Relaxed structures: PtPd4Cu4

One point defect at a time was put into PtPd4Cu4: Cu vacancy; Pt-on-Cu antisite. The perfect cell has 27 atoms. Its lattice was held, and the atoms relaxed.

A neutral Cu vacancy in PtPd4Cu4 (I4/mmm), 27-atom cell, relaxed in r2SCAN:
{"group": "Fmm2", "cell": {"a": 11.196, "b": 11.441, "c": 11.441}, "sites": [["Cu", "4a", 0, 0, 0.6661], ["Cu", "8c", 0, 0.1655, 0.5003], ["Cu", "8d", 0.1669, 0, 0.1656], ["Cu", "8d", 0.1673, 0, 0.8341], ["Cu", "16e", 0.1672, 0.1669, 0.9995], ["Pd", "8c", 0, 0.1634, 0.1639], ["Pd", "8c", 0, 0.1646, 0.8366], ["Pd", "16e", 0.1648, 0.1619, 0.336], ["Pd", "16e", 0.167, 0.1637, 0.6645], ["Pt", "4a", 0, 0, 0.0008], ["Pt", "8d", 0.165, 0, 0.4995]]}

A neutral Cu vacancy in PtPd4Cu4 (I4/mmm), 27-atom cell, relaxed in PBEsol:
{"group": "Fmm2", "cell": {"a": 11.129, "b": 11.365, "c": 11.365}, "sites": [["Cu", "4a", 0, 0, 0.6664], ["Cu", "8c", 0, 0.166, 0.5003], ["Cu", "8d", 0.167, 0, 0.1656], ["Cu", "8d", 0.1673, 0, 0.8341], ["Cu", "16e", 0.1672, 0.1667, 0.9995], ["Pd", "8c", 0, 0.1633, 0.1644], ["Pd", "8c", 0, 0.1649, 0.8362], ["Pd", "16e", 0.1649, 0.1622, 0.3357], ["Pd", "16e", 0.1669, 0.1641, 0.6647], ["Pt", "4a", 0, 0, 0.0007], ["Pt", "8d", 0.1644, 0, 0.4993]]}

A neutral Pt-on-Cu antisite in PtPd4Cu4 (I4/mmm), 27-atom cell, relaxed in r2SCAN:
{"group": "Fmm2", "cell": {"a": 11.196, "b": 11.441, "c": 11.441}, "sites": [["Cu", "4a", 0, 0, 0.6661], ["Cu", "8c", 0, 0.1663, 0.5007], ["Cu", "8d", 0.1657, 0, 0.8325], ["Cu", "8d", 0.166, 0, 0.1662], ["Cu", "16e", 0.1656, 0.1671, 0.0004], ["Pd", "8c", 0, 0.1631, 0.8357], ["Pd", "8c", 0, 0.1666, 0.162], ["Pd", "16e", 0.1673, 0.1632, 0.6637], ["Pd", "16e", 0.1685, 0.1661, 0.3368], ["Pt", "4a", 0, 0, 0.3344], ["Pt", "4a", 0, 0, 0.9994], ["Pt", "8d", 0.1715, 0, 0.5012]]}

A neutral Pt-on-Cu antisite in PtPd4Cu4 (I4/mmm), 27-atom cell, relaxed in PBEsol:
{"group": "Fmm2", "cell": {"a": 11.129, "b": 11.365, "c": 11.365}, "sites": [["Cu", "4a", 0, 0, 0.6663], ["Cu", "8c", 0, 0.1666, 0.5008], ["Cu", "8d", 0.1657, 0, 0.8326], ["Cu", "8d", 0.1663, 0, 0.1661], ["Cu", "16e", 0.1657, 0.1671, 0.0004], ["Pd", "8c", 0, 0.1635, 0.8356], ["Pd", "8c", 0, 0.1665, 0.1625], ["Pd", "16e", 0.1672, 0.1636, 0.6639], ["Pd", "16e", 0.1684, 0.1662, 0.3363], ["Pt", "4a", 0, 0, 0.3344], ["Pt", "4a", 0, 0, 0.9994], ["Pt", "8d", 0.1709, 0, 0.5011]]}
